Monoclinic RhCuAg3 from first principles

RhCuAg3 was modelled from RhCu4 (I4/m) by replacing 75% of the Cu by Ag in an ordered pattern.

r2SCAN: meta-GGA DFT, gave the structure
PBEsol: plane-wave DFT, relaxed for itself
MACE-MPA-0: machine-learned potential, relaxed for itself

Computing times, on virtual CPUs of a shared AMD EPYC server
Method | k-points | One run
r2SCAN | 11×11×11 | 3.6 min on 1 CPU
PBEsol | 11×11×11 | 2.3 min on 1 CPU
r2SCAN (second run) | 11×11×11 | 2.4 min on 1 CPU
MACE-MPA-0 | n/a | under 1 s on 1 CPU
One run is the wall time to compute the 5-atom cell from scratch, at fixed geometry with those k-points, plus any analysis of its bands, orbitals and charges, which differs between methods.

The density of states is a broadened average over interpolated bands, and can be 20% or more from the value at the Fermi level itself.

The crystal is monoclinic (Cm). Its primitive cell in JSON:
{"lattice_angstrom": [[-3.0666, 3.0998, 1.9853], [3.0666, -3.0998, 1.9853], [3.1313, 3.1645, -1.9853]], "species": ["Ag", "Ag", "Ag", "Cu", "Rh"], "fractional": [[0.1997, 0.4024, 0.6021], [0.797, 0.598, 0.395], [0.6034, 0.2008, 0.8042], [0.3954, 0.7905, 0.1859], [0.0045, 0.0083, 0.0128]]}

Property | Method and value
Formation energy (eV/atom) | r2SCAN gives 0.177, PBEsol gives 0.185, MACE-MPA-0 gives 0.177
Volume per atom (Å³) | r2SCAN gives 15.41, PBEsol gives 14.99, MACE-MPA-0 gives 16.08
Bulk modulus (GPa) | PBEsol gives 151, MACE-MPA-0 gives 108
Density of states within 0.4 eV of E_F (states/eV per atom) | r2SCAN gives 0.55, PBEsol gives 0.64
Shear modulus (GPa) | PBEsol gives 42, MACE-MPA-0 gives 33
Debye temperature from elasticity (K) | PBEsol gives 268, MACE-MPA-0 gives 241

It has no band gap in r2SCAN.

At 0 K, r2SCAN finds no imaginary vibration at the zone centre. In r2SCAN it is unstable against its elements.